Relaxed structures: Zr3WN6

One point defect at a time was put into Zr3WN6: Zr vacancy (site 1 of 2); Zr vacancy (site 2 of 2); W interstitial. The perfect cell has 40 atoms. Its lattice was held, and the atoms relaxed.

Zr3WN6 (Cmc21), relaxed in PBEsol:
{"group": "Cmc2_1", "cell": {"a": 8.53, "b": 10.83, "c": 5.294}, "sites": [["N", "4a", 0, 0.2862, 0.7267], ["N", "4a", 0, 0.4585, 0.2224], ["N", "8b", 0.1615, 0.019, 0.7789], ["N", "8b", 0.1644, 0.2306, 0.2583], ["W", "4a", 0, 0.299, 0.083], ["Zr", "4a", 0, 0.0951, 0.5013], ["Zr", "8b", 0.1942, 0.4041, 0.5556]]}

A neutral Zr vacancy (site 1 of 2) in Zr3WN6 (Cmc21), 40-atom cell, spin-polarized, relaxed in PBEsol:
39
Lattice="-8.5303 0 0 -4.2651 -5.415 5.2935 4.2651 5.415 5.2935" pbc="T T T"
N -4.265 -0.442 1.166
N -7.14 -0.18 1.475
N -1.39 -0.18 1.475
Zr 0 1.025 2.668
Zr -5.899 -1.097 2.932
Zr -2.631 -1.097 2.932
W -4.265 2.179 3.067
N -4.265 0.47 3.797
N 0 3.049 3.84
N -4.265 -2.14 3.924
N -9.936 -2.52 4.019
N -7.125 -2.52 4.019
N -5.669 2.886 4.013
N -2.861 2.886 4.013
N -7.146 0.178 4.11
N -1.384 0.178 4.11
Zr -4.265 4.376 5.274
Zr -8.53 -1.009 5.352
Zr -10.168 -4.337 5.564
Zr -6.892 -4.337 5.564
Zr -5.909 1.08 5.579
Zr -2.621 1.08 5.579
W 0 3.241 5.73
W -4.265 -2.147 5.768
N -8.53 -3.061 6.468
N -4.265 -0.415 6.484
N -4.265 2.337 6.498
N -1.458 2.55 6.594
N 1.458 2.55 6.594
N -5.682 -2.912 6.675
N -2.848 -2.912 6.675
N -7.083 -0.23 6.747
N -1.447 -0.23 6.747
Zr -5.912 -1.06 8.247
Zr -2.619 -1.06 8.247
W -4.265 2.165 8.379
N -4.265 0.447 9.124
N -7.091 0.089 9.489
N -1.44 0.089 9.489

A neutral Zr vacancy (site 1 of 2) in Zr3WN6 (Cmc21), 40-atom cell, spin-polarized, relaxed in r2SCAN (doubtful):
39
Lattice="-8.5917 0 0 -4.2959 -5.4671 5.3205 4.2959 5.4671 5.3205" pbc="T T T"
N -4.296 -0.475 1.186
N -7.197 -0.191 1.489
N -1.394 -0.191 1.489
Zr 0 1.034 2.67
Zr -5.958 -1.093 2.954
Zr -2.634 -1.093 2.954
W -4.296 2.225 3.095
N -4.296 0.521 3.823
N 0 3.099 3.881
N -9.998 -2.54 4.018
N -7.186 -2.54 4.018
N -4.296 -2.12 3.962
N -5.709 2.936 4.03
N -2.883 2.936 4.03
N -7.197 0.184 4.147
N -1.394 0.184 4.147
Zr -8.592 -1.023 5.348
Zr -4.296 4.444 5.311
Zr -10.261 -4.387 5.617
Zr -6.922 -4.387 5.617
Zr -5.947 1.071 5.594
Zr -2.645 1.071 5.594
W -4.296 -2.167 5.795
W 0 3.269 5.766
N -8.592 -3.121 6.524
N -4.296 -0.436 6.51
N -4.296 2.345 6.542
N -1.453 2.558 6.622
N 1.453 2.558 6.622
N -5.71 -2.949 6.692
N -2.882 -2.949 6.692
N -7.128 -0.258 6.772
N -1.464 -0.258 6.772
Zr -5.947 -1.068 8.294
Zr -2.645 -1.068 8.294
W -4.296 2.179 8.424
N -4.296 0.462 9.164
N -7.141 0.101 9.518
N -1.451 0.101 9.518

A neutral Zr vacancy (site 2 of 2) in Zr3WN6 (Cmc21), 40-atom cell, relaxed in PBEsol:
39
Lattice="-8.5303 0 0 -4.2651 -5.415 5.2935 4.2651 5.415 5.2935" pbc="T T T"
N -4.363 -0.373 1.08
N -7.22 -0.225 1.438
N -1.849 0.398 2.463
Zr 0.278 1.141 2.624
Zr -5.797 -1.085 2.938
W -4.249 2.055 3.054
N -1.634 0.33 3.663
N 0.061 3.102 3.843
N -4.383 -2.493 3.876
N -5.626 2.897 3.896
N -7.098 -2.549 4.047
N -4.434 0.443 3.961
N -2.843 2.829 4.006
N -9.847 -2.456 4.096
N -7.181 0.115 4.113
Zr -4.092 4.254 5.174
Zr -8.458 -1.138 5.329
Zr -10.152 -4.372 5.502
Zr -5.939 1.008 5.571
Zr -2.737 1.063 5.575
Zr -6.918 -4.336 5.653
W -4.185 -2.167 5.677
W 0.01 3.278 5.737
N -8.501 -3.07 6.472
N -4.246 -0.444 6.504
N -4.283 2.35 6.462
N -5.561 -2.938 6.633
N -2.781 -2.91 6.645
N 1.349 2.391 6.586
N -1.418 2.526 6.616
N -1.373 -0.153 6.675
N -7.125 -0.284 6.757
Zr 0.058 1.052 7.882
Zr -5.849 -1.075 8.192
Zr -2.574 -1.01 8.228
W -4.268 2.206 8.393
N -4.27 0.464 9.098
N -7.115 0.145 9.352
N -1.384 0.068 9.622

A neutral Zr vacancy (site 2 of 2) in Zr3WN6 (Cmc21), 40-atom cell, relaxed in r2SCAN:
39
Lattice="-8.5917 0 0 -4.2959 -5.4671 5.3205 4.2959 5.4671 5.3205" pbc="T T T"
N -4.399 -0.393 1.056
N -7.276 -0.232 1.455
N -1.824 0.385 2.483
Zr 0.28 1.146 2.655
Zr -5.846 -1.1 2.954
W -4.291 2.093 3.08
N -1.639 0.361 3.689
N -4.413 -2.504 3.908
N -5.666 2.939 3.905
N 0.059 3.149 3.871
N -4.488 0.473 3.951
N -2.878 2.866 4.026
N -7.16 -2.576 4.058
N -9.904 -2.476 4.116
N -7.236 0.106 4.147
Zr -4.118 4.298 5.214
Zr -8.508 -1.161 5.376
Zr -10.233 -4.418 5.53
Zr -5.988 1.014 5.596
Zr -2.749 1.078 5.605
Zr -6.964 -4.363 5.669
W -4.217 -2.2 5.711
W 0.011 3.308 5.764
N -8.56 -3.115 6.525
N -4.266 -0.47 6.51
N -4.311 2.354 6.502
N 1.348 2.402 6.602
N -1.416 2.552 6.635
N -5.601 -2.969 6.652
N -2.814 -2.957 6.668
N -1.377 -0.148 6.719
N -7.167 -0.287 6.799
Zr 0.074 1.075 7.922
Zr -5.9 -1.092 8.235
Zr -2.582 -1.018 8.272
W -4.305 2.234 8.44
N -4.31 0.489 9.12
N -7.166 0.144 9.408
N -1.405 0.06 9.697

A neutral W interstitial in Zr3WN6 (Cmc21), 40-atom cell, relaxed in PBEsol:
41
Lattice="-8.5303 0 0 -4.2651 -5.415 5.2935 4.2651 5.415 5.2935" pbc="T T T"
N -7.173 -0.061 1.518
N -1.357 -0.061 1.518
N -4.265 -0.126 1.622
Zr 0 1.131 2.682
W -4.265 1.592 2.938
Zr -5.918 -1.032 2.967
Zr -2.612 -1.032 2.967
N -5.643 2.657 3.733
N -2.887 2.657 3.733
N -4.265 -2.379 3.809
N -9.9 -2.647 3.889
N -7.16 -2.647 3.889
N 0 3.017 3.907
N -7.186 0.189 4.121
N -1.345 0.189 4.121
N -4.265 0.054 4.35
Zr -8.53 -1.066 5.154
Zr -10.275 -4.337 5.517
Zr -6.785 -4.337 5.517
W -4.265 -1.822 5.647
Zr -5.964 1.037 5.61
Zr -2.566 1.037 5.61
Zr -4.265 4.346 5.589
W 0 3.642 5.686
N -8.53 -2.928 6.52
N -5.648 -2.701 6.493
N -2.882 -2.701 6.493
N -4.265 2.373 6.495
N -1.367 2.715 6.537
N 1.367 2.715 6.537
N -7.235 -0.17 6.803
N -1.296 -0.17 6.803
N -4.265 -0.223 6.886
Zr 0 1.396 7.767
W -8.53 -1.256 8.087
Zr -5.811 -1.119 8.252
Zr -2.72 -1.119 8.252
W -4.265 1.885 8.338
N -7.255 -0.023 9.374
N -1.275 -0.023 9.374
N -4.265 0.254 9.536

A neutral W interstitial in Zr3WN6 (Cmc21), 40-atom cell, relaxed in r2SCAN:
41
Lattice="-8.5917 0 0 -4.2959 -5.4671 5.3205 4.2959 5.4671 5.3205" pbc="T T T"
N -4.296 -0.17 1.548
N -7.224 -0.078 1.524
N -1.367 -0.078 1.524
Zr 0 1.134 2.699
W -4.296 1.637 2.936
Zr -5.944 -1.009 2.992
Zr -2.647 -1.009 2.992
N -4.296 -2.401 3.806
N -5.672 2.681 3.771
N -2.92 2.681 3.771
N -9.973 -2.587 3.941
N -7.211 -2.587 3.941
N 0 3.095 3.947
N -7.242 0.221 4.149
N -1.349 0.221 4.149
N -4.296 0.059 4.337
Zr -8.592 -1.03 5.209
Zr -10.364 -4.383 5.546
Zr -6.819 -4.383 5.546
Zr -5.994 1.034 5.623
Zr -2.598 1.034 5.623
Zr -4.296 4.371 5.613
W -4.296 -1.908 5.67
W 0 3.595 5.765
N -5.679 -2.773 6.521
N -2.913 -2.773 6.521
N -4.296 2.372 6.548
N -8.592 -2.967 6.552
N -1.369 2.691 6.589
N 1.369 2.691 6.589
N -7.274 -0.172 6.843
N -1.318 -0.172 6.843
N -4.296 -0.342 6.852
Zr 0 1.372 7.851
W -8.592 -1.275 8.144
Zr -5.86 -1.137 8.277
Zr -2.732 -1.137 8.277
W -4.296 2.039 8.427
N -7.287 -0.025 9.433
N -1.305 -0.025 9.433
N -4.296 0.389 9.466
